Relaxed structures: Sn2PtS5Se

One point defect at a time was put into a sheet of Sn2PtS5Se: S vacancy (site 3 of 5); Sn vacancy (next to 6 S); Sn vacancy (next to 5 S and 1 Se). The perfect cell has 27 atoms. Its lattice was held, and the atoms relaxed.

A sheet of Sn2PtS5Se, relaxed in HSE06:
27
Lattice="8.2018 7.1697 0 -10.2893 3.5785 0 0 0 15.9667" pbc="T T F"
S -1.39 1.589 6.503
S -2.085 5.172 6.503
S -2.781 8.755 6.503
S -4.952 2.756 6.669
S -8.099 4.004 6.721
S 1.495 4.008 6.721
S -5.648 6.339 6.669
S 3.946 6.343 6.669
S 0.799 7.591 6.721
Sn -3.413 1.196 7.985
Pt 2.712 2.386 8.018
Sn -10.274 3.582 7.974
Sn -0.68 3.586 7.974
Sn -4.109 4.779 7.985
Pt 2.016 5.968 8.018
Sn -1.376 7.169 7.974
Sn -4.805 8.362 7.985
Pt 1.32 9.551 8.018
S 0.785 2.011 9.35
S 0.089 5.594 9.35
S -0.607 9.177 9.35
Se -6.319 4.35 9.431
Se 3.274 4.354 9.431
Se 2.579 7.937 9.431
S -2.701 3.193 9.454
S -3.397 6.776 9.454
S 6.196 6.78 9.454

A sheet of Sn2PtS5Se, relaxed in PBEsol:
27
Lattice="8.1923 7.1586 0 -10.2762 3.5718 0 0 0 15.9667" pbc="T T F"
S -1.392 1.585 6.478
S -2.087 5.162 6.478
S -2.782 8.739 6.478
S -4.954 2.75 6.659
S -8.078 3.999 6.717
S 1.504 4.004 6.717
S -5.649 6.326 6.659
S 3.933 6.331 6.659
S 0.809 7.581 6.717
Sn -3.404 1.195 7.989
Pt 2.708 2.382 8.016
Sn -10.268 3.573 7.971
Sn -0.687 3.578 7.971
Sn -4.098 4.772 7.989
Pt 2.013 5.959 8.016
Sn -1.381 7.155 7.971
Sn -4.793 8.348 7.989
Pt 1.319 9.535 8.016
S 0.791 2.009 9.358
Se -6.316 4.341 9.437
Se 3.266 4.346 9.437
S 0.096 5.586 9.358
Se 2.571 7.923 9.437
S -0.598 9.163 9.358
S -2.694 3.188 9.479
S -3.389 6.765 9.479
S 6.192 6.77 9.479

A sheet of Sn2PtS5Se, relaxed in r2SCAN:
27
Lattice="8.2337 7.1935 0 -10.3277 3.5887 0 0 0 15.9667" pbc="T T F"
S -1.396 1.594 6.49
S -2.094 5.188 6.49
S -2.793 8.782 6.49
S -4.969 2.765 6.659
S -8.13 4.016 6.708
S 1.5 4.021 6.708
S -5.667 6.359 6.659
S 3.963 6.364 6.659
S 0.802 7.615 6.708
Sn -3.424 1.2 7.988
Pt 2.722 2.393 8.019
Sn -10.315 3.591 7.972
Sn -0.685 3.597 7.972
Sn -4.122 4.794 7.988
Pt 2.024 5.988 8.019
Sn -1.383 7.191 7.972
Sn -4.82 8.388 7.988
Pt 1.326 9.582 8.019
S 0.785 2.017 9.358
Se -6.339 4.363 9.444
Se 3.291 4.369 9.444
S 0.087 5.611 9.358
Se 2.593 7.963 9.444
S -0.611 9.205 9.358
S -2.71 3.203 9.467
S -3.408 6.797 9.467
S 6.222 6.803 9.467

A neutral S vacancy (site 3 of 5) in a sheet of Sn2PtS5Se, 27-atom cell, relaxed in HSE06:
26
Lattice="8.2018 7.1697 0 -10.2893 3.5785 0 0 0 15.9667" pbc="T T F"
S -5.259 6.414 6.3
S -2.072 5.215 6.424
S -2.753 8.72 6.424
S -1.327 1.601 6.559
S -4.979 2.732 6.701
S 3.912 6.355 6.701
S 0.776 7.586 6.78
S 1.486 3.93 6.886
S -8.136 4.074 6.886
Sn -0.778 3.73 7.838
Sn -2.109 10.581 7.838
Sn -4.22 4.854 7.867
Sn -4.88 8.251 7.867
Sn -3.41 1.197 8.043
Sn -1.387 7.166 8
Pt 2.003 5.954 8.082
Pt 1.303 9.559 8.082
Pt 2.611 2.366 8.2
S -2.642 3.218 9.406
S 0.079 5.563 9.396
S -3.419 6.772 9.415
S 6.26 6.779 9.406
S -0.628 9.202 9.396
Se 3.29 4.343 9.479
Se -6.309 4.365 9.479
Se 2.578 7.936 9.477

A neutral S vacancy (site 3 of 5) in a sheet of Sn2PtS5Se, 27-atom cell, relaxed in PBEsol:
26
Lattice="8.1923 7.1586 0 -10.2762 3.5718 0 0 0 15.9667" pbc="T T F"
S -5.278 6.398 6.343
S -2.081 5.199 6.419
S -2.762 8.707 6.419
S -1.33 1.598 6.533
S -4.978 2.732 6.687
S 3.904 6.339 6.687
S 0.786 7.576 6.771
S 1.502 3.934 6.85
S -8.106 4.063 6.85
Sn -0.765 3.709 7.848
Sn -2.1 10.582 7.848
Sn -4.193 4.837 7.904
Sn -4.857 8.253 7.904
Sn -3.406 1.194 8.037
Sn -1.397 7.152 7.997
Pt 2.622 2.365 8.141
Pt 2 5.945 8.068
Pt 1.301 9.543 8.068
S -2.641 3.21 9.436
S 0.093 5.554 9.399
S 6.25 6.77 9.436
S -0.614 9.192 9.399
Se 3.26 4.316 9.473
Se -6.333 4.366 9.473
S -3.405 6.762 9.464
Se 2.567 7.922 9.476

A neutral S vacancy (site 3 of 5) in a sheet of Sn2PtS5Se, 27-atom cell, relaxed in r2SCAN:
26
Lattice="8.2337 7.1935 0 -10.3277 3.5887 0 0 0 15.9667" pbc="T T F"
S -5.29 6.432 6.311
S -2.076 5.223 6.421
S -2.762 8.756 6.421
S -1.332 1.606 6.547
S -4.996 2.744 6.687
S 3.93 6.373 6.687
S 0.78 7.611 6.765
S 1.494 3.941 6.863
S -8.165 4.087 6.863
Sn -0.775 3.733 7.848
Sn -2.114 10.625 7.848
Sn -4.225 4.866 7.876
Sn -4.889 8.282 7.876
Sn -3.425 1.2 8.04
Sn -1.394 7.189 7.997
Pt 2.012 5.972 8.078
Pt 1.309 9.592 8.078
Pt 2.617 2.373 8.181
S -2.657 3.225 9.423
S 0.082 5.58 9.405
S -3.426 6.794 9.433
S 6.279 6.803 9.423
S -0.627 9.233 9.405
Se 3.296 4.345 9.484
Se -6.343 4.387 9.484
Se 2.591 7.962 9.487

A neutral Sn vacancy (next to 6 S) in a sheet of Sn2PtS5Se, 27-atom cell, relaxed in HSE06:
26
Lattice="8.2018 7.1697 0 -10.2893 3.5785 0 0 0 15.9667" pbc="T T F"
S -7.735 4.075 6.324
S -2.218 5.146 6.345
S 1.504 4.11 6.613
S 0.845 7.5 6.613
S -4.821 2.633 6.775
S -5.572 6.502 6.775
S 4.107 6.374 6.878
S -0.796 1.42 7.028
S -2.294 9.134 7.028
Pt 2.651 2.368 7.809
Sn -0.731 3.732 7.803
Sn -1.369 7.014 7.803
Pt 1.257 9.545 7.809
Sn -4.212 4.759 7.994
Pt 2.021 5.969 8.026
Sn 5.418 4.84 8.45
Sn 4.748 8.288 8.45
S 0.525 1.716 8.701
S -0.958 9.354 8.701
Se -6.522 4.31 9.271
S 0.084 5.593 9.287
S -2.64 3.308 9.467
Se 3.064 4.233 9.506
S -3.297 6.693 9.467
Se 2.338 7.97 9.506
S 5.943 6.731 9.916

A neutral Sn vacancy (next to 6 S) in a sheet of Sn2PtS5Se, 27-atom cell, relaxed in PBEsol:
26
Lattice="8.1923 7.1586 0 -10.2762 3.5718 0 0 0 15.9667" pbc="T T F"
S -7.736 4.065 6.316
S -2.227 5.135 6.342
S 1.501 4.1 6.621
S 0.842 7.49 6.621
S -4.841 2.637 6.756
S 4.091 6.362 6.839
S -5.586 6.473 6.756
S -0.811 1.389 7.02
S -2.316 9.138 7.02
Pt 2.637 2.364 7.811
Sn -0.74 3.725 7.836
Sn -1.375 6.999 7.836
Pt 1.247 9.525 7.811
Sn -4.201 4.752 8.004
Pt 2.029 5.962 8.02
Sn 5.455 4.843 8.406
Sn 4.787 8.281 8.406
S 0.523 1.689 8.703
S -0.967 9.36 8.703
Se -6.528 4.3 9.285
S 0.12 5.591 9.318
S -2.631 3.31 9.503
Se 3.082 4.225 9.492
S -3.285 6.676 9.503
Se 2.356 7.966 9.492
S 5.939 6.721 9.923

A neutral Sn vacancy (next to 6 S) in a sheet of Sn2PtS5Se, 27-atom cell, relaxed in r2SCAN:
26
Lattice="8.2337 7.1935 0 -10.3277 3.5887 0 0 0 15.9667" pbc="T T F"
S -7.774 4.085 6.297
S -2.222 5.163 6.35
S 1.505 4.124 6.604
S 0.845 7.522 6.604
S -4.841 2.65 6.759
S -5.591 6.513 6.759
S 4.122 6.395 6.857
S -0.824 1.423 7.019
S -2.325 9.154 7.019
Pt 2.658 2.373 7.801
Sn -0.734 3.745 7.827
Sn -1.373 7.034 7.827
Pt 1.258 9.577 7.801
Sn -4.223 4.774 8.003
Pt 2.035 5.99 8.027
Sn 5.461 4.862 8.433
Sn 4.79 8.318 8.433
S 0.521 1.717 8.699
S -0.968 9.385 8.699
Se -6.55 4.322 9.283
S 0.098 5.613 9.312
S -2.65 3.318 9.493
Se 3.094 4.244 9.509
S -3.31 6.713 9.493
Se 2.364 8.005 9.509
S 5.961 6.752 9.927

A neutral Sn vacancy (next to 5 S and 1 Se) in a sheet of Sn2PtS5Se, 27-atom cell, relaxed in HSE06:
26
Lattice="8.2018 7.1697 0 -10.2893 3.5785 0 0 0 15.9667" pbc="T T F"
S -1.76 5.235 6.452
S -1.484 1.586 6.571
S -2.87 8.722 6.571
S -5.062 2.865 6.692
S -8.213 3.982 6.673
S -5.709 6.197 6.692
S 1.428 3.99 6.837
S 3.894 6.333 6.778
S 0.73 7.583 6.837
Pt 2.624 2.351 7.959
Sn 8.137 7.157 8
Pt 1.226 9.55 7.959
Sn -3.426 1.206 8.132
Sn -0.863 3.623 8.093
Se -4.751 4.654 8.056
Pt 1.941 5.954 8.089
Sn -1.532 7.065 8.093
Sn -4.813 8.347 8.132
S 0.772 1.977 9.345
S -0.632 9.204 9.345
Se 3.197 4.262 9.438
Se 2.472 7.992 9.438
S 0.039 5.584 9.481
S -2.799 3.13 9.554
S -3.512 6.798 9.554
S 6.141 6.769 9.554

A neutral Sn vacancy (next to 5 S and 1 Se) in a sheet of Sn2PtS5Se, 27-atom cell, relaxed in PBEsol:
26
Lattice="8.1923 7.1586 0 -10.2762 3.5718 0 0 0 15.9667" pbc="T T F"
S -1.814 5.215 6.447
S -1.484 1.596 6.539
S -2.863 8.695 6.539
S -5.04 2.864 6.735
S -8.166 3.982 6.697
S -5.686 6.188 6.735
S 3.847 6.315 6.722
S 1.427 3.985 6.831
S 0.731 7.569 6.831
Pt 2.63 2.343 7.978
Sn 8.117 7.144 7.989
Pt 1.232 9.542 7.978
Sn -3.47 1.208 8.058
Sn -0.838 3.611 8.076
Pt 1.928 5.942 8.082
Sn -1.509 7.068 8.076
Sn -4.85 8.311 8.058
Se -4.567 4.681 8.231
S 0.769 1.968 9.36
S -0.634 9.193 9.36
S -2.848 3.188 9.541
Se 3.193 4.266 9.456
S 0.042 5.576 9.489
S -3.532 6.708 9.541
S 6.113 6.755 9.521
Se 2.474 7.97 9.456

A neutral Sn vacancy (next to 5 S and 1 Se) in a sheet of Sn2PtS5Se, 27-atom cell, relaxed in r2SCAN:
26
Lattice="8.2337 7.1935 0 -10.3277 3.5887 0 0 0 15.9667" pbc="T T F"
S -1.789 5.247 6.431
S -1.489 1.594 6.551
S -2.878 8.746 6.551
S -5.07 2.869 6.727
S -8.225 3.997 6.69
S -5.722 6.224 6.727
S 3.891 6.35 6.74
S 1.429 4.003 6.818
S 0.729 7.605 6.818
Pt 2.632 2.367 7.977
Sn 8.164 7.18 7.999
Pt 1.233 9.572 7.977
Sn -3.47 1.212 8.09
Sn -0.851 3.631 8.071
Pt 1.942 5.972 8.083
Sn -1.524 7.096 8.071
Sn -4.858 8.359 8.09
Se -4.653 4.691 8.164
S 0.761 1.983 9.361
S -0.646 9.228 9.361
S -2.829 3.169 9.543
Se 3.214 4.292 9.464
S 0.029 5.6 9.481
S -3.531 6.784 9.543
S 6.15 6.789 9.534
Se 2.493 8.005 9.464
